Relaxed structures: La4Ir3Ge

In La4Ir3Ge at 3 GPa, every Ge atom was replaced by Si, Ga or Sn. Each began in the structure of La4Ir3Ge, and the atoms and the lattice relaxed at 3 GPa within its symmetry.

La4Ir3Si (Pmm2), at 3 GPa, relaxed in r2SCAN (VASP):
{"group": "Pmm2", "cell": {"a": 4.176, "b": 4.241, "c": 10.773}, "sites": [["Ir", "1a", 0, 0, 0.7341], ["Ir", "1b", 0, 0.5, 0.555], ["Ir", "1c", 0.5, 0, 0.2045], ["La", "1a", 0, 0, 0.9979], ["La", "1b", 0, 0.5, 0.2898], ["La", "1c", 0.5, 0, 0.5019], ["La", "1d", 0.5, 0.5, 0.7773], ["Si", "1d", 0.5, 0.5, 0.0841]]}

La4Ir3Si (Pmm2), at 3 GPa, relaxed in PBEsol (VASP):
{"group": "Pmm2", "cell": {"a": 4.108, "b": 4.188, "c": 10.676}, "sites": [["Ir", "1a", 0, 0, 0.733], ["Ir", "1b", 0, 0.5, 0.5551], ["Ir", "1c", 0.5, 0, 0.207], ["La", "1a", 0, 0, 0.9976], ["La", "1b", 0, 0.5, 0.2897], ["La", "1c", 0.5, 0, 0.5024], ["La", "1d", 0.5, 0.5, 0.7777], ["Si", "1d", 0.5, 0.5, 0.0821]]}

La4Ir3Ga (Pmm2), at 3 GPa, relaxed in r2SCAN (VASP):
{"group": "Pmm2", "cell": {"a": 4.018, "b": 4.402, "c": 10.888}, "sites": [["Ga", "1d", 0.5, 0.5, 0.0801], ["Ir", "1a", 0, 0, 0.7356], ["Ir", "1b", 0, 0.5, 0.5526], ["Ir", "1c", 0.5, 0, 0.2054], ["La", "1a", 0, 0, 0.9986], ["La", "1b", 0, 0.5, 0.2952], ["La", "1c", 0.5, 0, 0.506], ["La", "1d", 0.5, 0.5, 0.7711]]}

La4Ir3Ga (Pmm2), at 3 GPa, relaxed in PBEsol (VASP):
{"group": "Pmm2", "cell": {"a": 3.956, "b": 4.354, "c": 10.765}, "sites": [["Ga", "1d", 0.5, 0.5, 0.0783], ["Ir", "1a", 0, 0, 0.7339], ["Ir", "1b", 0, 0.5, 0.554], ["Ir", "1c", 0.5, 0, 0.2078], ["La", "1a", 0, 0, 0.9979], ["La", "1b", 0, 0.5, 0.2952], ["La", "1c", 0.5, 0, 0.5054], ["La", "1d", 0.5, 0.5, 0.772]]}

La4Ir3Sn (Pmm2), at 3 GPa, relaxed in r2SCAN (VASP):
{"group": "Pmm2", "cell": {"a": 4.2, "b": 4.446, "c": 10.726}, "sites": [["Ir", "1a", 0, 0, 0.7298], ["Ir", "1b", 0, 0.5, 0.5592], ["Ir", "1c", 0.5, 0, 0.2255], ["La", "1a", 0, 0, 0.988], ["La", "1b", 0, 0.5, 0.3014], ["La", "1c", 0.5, 0, 0.4988], ["La", "1d", 0.5, 0.5, 0.7659], ["Sn", "1d", 0.5, 0.5, 0.0759]]}

La4Ir3Sn (Pmm2), at 3 GPa, relaxed in PBEsol (VASP):
{"group": "Pmm2", "cell": {"a": 4.099, "b": 4.393, "c": 10.698}, "sites": [["Ir", "1a", 0, 0, 0.7295], ["Ir", "1b", 0, 0.5, 0.5587], ["Ir", "1c", 0.5, 0, 0.2254], ["La", "1a", 0, 0, 0.9878], ["La", "1b", 0, 0.5, 0.3007], ["La", "1c", 0.5, 0, 0.5014], ["La", "1d", 0.5, 0.5, 0.7665], ["Sn", "1d", 0.5, 0.5, 0.0746]]}
